Cs5KH4F2 (C2/m)

This crystal was modelled from K3H2F (Immm) by replacing 83.3% of the K by Cs in an ordered pattern.

Our DFT code relaxed the cell in HSE06, with our DFT code's soft PAW datasets, plane waves to 420 eV, Gaussian smearing of 0.02 eV. A copy was also relaxed with r2SCAN (our DFT code), r2SCAN+D3(BJ)-ATM+SOC (our DFT code) and the machine-learned potential PET-MAD-S 1.6.

Computing times, on virtual CPUs of a shared AMD EPYC server
Method | k-points | One run
HSE06 (our DFT code) | 4×4×4 | 78 s on 2 CPUs
r2SCAN (our DFT code) | 4×4×4 | 55 s on 1 CPU
r2SCAN+D3(BJ)-ATM+SOC (our DFT code) | 4×4×4 | 95 s on 2 CPUs
DSH (VASP) | 2×2×2 | not given
PET-MAD-S 1.6 | n/a | under 1 s on 1 CPU
One run is the wall time to compute the 12-atom cell from scratch, at fixed geometry with those k-points, plus any analysis of its bands, orbitals and charges, which differs between methods. One run of DSH (VASP) leaves out the run for its permittivity.

{"space_group": "C2/m (No. 12)", "abc_angstrom": [7.577, 13.09, 7.562], "angles": [90, 110.11, 90], "sites": [["H", "8j", 0.2648, 0.157, 0.2619], ["F", "4i", 0.7377, 0, 0.2554], ["Cs", "2a", 0, 0, 0], ["K", "2d", 0, 0.5, 0.5], ["Cs", "4h", 0, 0.1588, 0.5], ["Cs", "4g", 0, 0.3417, 0]]}

Cs has 2 F at 2.98 to 3.21 and 4 H at 3.07 to 3.33 Å; K has 2 F at 2.99 and 4 H at 2.90 Å.

Property | HSE06 | r2SCAN | r2SCAN+D3(BJ)-ATM+SOC | PET-MAD-S 1.6
Band gap (eV) | 3.86 | 3.20 | 3.19 | n/a
Formation energy (eV/atom) | −1.017 | −1.119 | −1.152 | −1.115
Volume per atom (Å³) | 29.35 | 28.77 | 28.16 | 28.54
Bulk modulus (GPa) | 13 | 13 | n/a | 13
Harmonic-mean hole mass (m_e) | n/a | 1.14 | 1.12 | n/a
Shear modulus (GPa) | 8 | 8 | n/a | 8

In HSE06 the gap is nearly direct in this ordered cell. The hybrid DSH in the program VASP disagrees on the band gap, giving 5.67 eV.

At 0 K, PBEsol in our DFT code finds a vibration that is very soft or unstable. Its HSE06 energy of mixing from K3H2F and Cs3H2F in the Immm structure is +12 meV/atom.